Relaxed structures: Ru2NiAl2

Films of Ru2NiAl2 with (110) faces were cut to different thicknesses. Each has the bulk's composition, and bare surfaces. The in-plane lattice was held at the bulk's, and all atoms relaxed.

The (110) surface of Ru2NiAl2 (I4mm), 4.2 Å film, relaxed in r2SCAN:
10
Lattice="4.1792 0 0 -2.0896 7.3201 0 0 0 15.0811" pbc="T T F"
Ru 0 1.519 6.45
Al 2.09 0.116 6.454
Al 2.09 2.935 6.477
Ni 0 4.266 6.531
Ru 2.09 5.804 6.748
Ru 0 5.804 8.333
Ni 2.09 4.266 8.55
Al 0 0.116 8.627
Ru 2.09 1.519 8.631
Al 0 2.935 8.604

The (110) surface of Ru2NiAl2 (I4mm), 4.2 Å film, relaxed in PBEsol:
10
Lattice="4.162 0 0 -2.081 7.3288 0 0 0 15.0811" pbc="T T F"
Al 2.081 0.113 6.416
Al 2.081 2.949 6.434
Ru 0 1.516 6.471
Ni 0 4.255 6.554
Ru 2.081 5.824 6.759
Ru 0 5.824 8.322
Ni 2.081 4.255 8.527
Ru 2.081 1.516 8.61
Al 0 2.949 8.647
Al 0 0.113 8.665

The (110) surface of Ru2NiAl2 (I4mm), 6.2 Å film, relaxed in r2SCAN:
15
Lattice="4.1792 0 0 -2.0896 7.3201 0 0 0 17.1621" pbc="T T F"
Al 2.09 0.023 6.433
Ru 0 1.514 6.447
Al 2.09 2.984 6.413
Ni 0 4.318 6.697
Ru 2.09 5.832 6.666
Al 0 0.099 8.581
Ru 2.09 1.506 8.581
Al 0 2.857 8.581
Ni 2.09 4.259 8.581
Ru 0 5.857 8.581
Ni 0 4.318 10.465
Ru 2.09 5.832 10.496
Al 2.09 0.023 10.729
Ru 0 1.514 10.715
Al 2.09 2.984 10.749

The (110) surface of Ru2NiAl2 (I4mm), 6.2 Å film, relaxed in PBEsol:
15
Lattice="4.162 0 0 -2.081 7.3288 0 0 0 17.1621" pbc="T T F"
Al 2.081 0.019 6.409
Al 2.081 2.994 6.399
Ru 0 1.512 6.463
Ni 0 4.322 6.704
Ru 2.081 5.846 6.689
Al 0 0.106 8.581
Ru 2.081 1.501 8.581
Al 0 2.867 8.581
Ni 2.081 4.247 8.581
Ru 0 5.867 8.581
Ni 0 4.322 10.458
Ru 2.081 5.846 10.473
Ru 0 1.512 10.699
Al 2.081 0.019 10.753
Al 2.081 2.994 10.763

The (110) surface of Ru2NiAl2 (I4mm), 8.3 Å film, relaxed in r2SCAN:
20
Lattice="4.1792 0 0 -2.0896 7.3201 0 0 0 19.2432" pbc="T T F"
Al 2.09 0.031 6.402
Ru 0 1.511 6.397
Al 2.09 3.017 6.484
Ni 0 4.343 6.575
Ru 2.09 5.819 6.724
Al 0 2.883 8.494
Ru 0 5.818 8.496
Al 0 0.079 8.596
Ru 2.09 1.495 8.562
Ni 2.09 4.284 8.783
Ni 0 4.284 10.461
Al 2.09 0.079 10.647
Ru 0 1.495 10.682
Al 2.09 2.883 10.749
Ru 2.09 5.818 10.747
Ru 0 5.819 12.519
Ni 2.09 4.343 12.669
Al 0 0.031 12.842
Ru 2.09 1.511 12.846
Al 0 3.017 12.759

The (110) surface of Ru2NiAl2 (I4mm), 8.3 Å film, relaxed in PBEsol:
20
Lattice="4.162 0 0 -2.081 7.3288 0 0 0 19.2432" pbc="T T F"
Al 2.081 0.02 6.386
Ru 0 1.503 6.42
Al 2.081 3.026 6.468
Ni 0 4.342 6.586
Ru 2.081 5.831 6.744
Al 0 2.896 8.502
Ru 0 5.83 8.503
Al 0 0.082 8.609
Ru 2.081 1.5 8.56
Ni 2.081 4.286 8.78
Ni 0 4.286 10.463
Al 2.081 0.082 10.634
Ru 0 1.5 10.683
Al 2.081 2.896 10.741
Ru 2.081 5.83 10.74
Ru 0 5.831 12.499
Ni 2.081 4.342 12.657
Ru 2.081 1.503 12.824
Al 0 3.026 12.775
Al 0 0.02 12.857
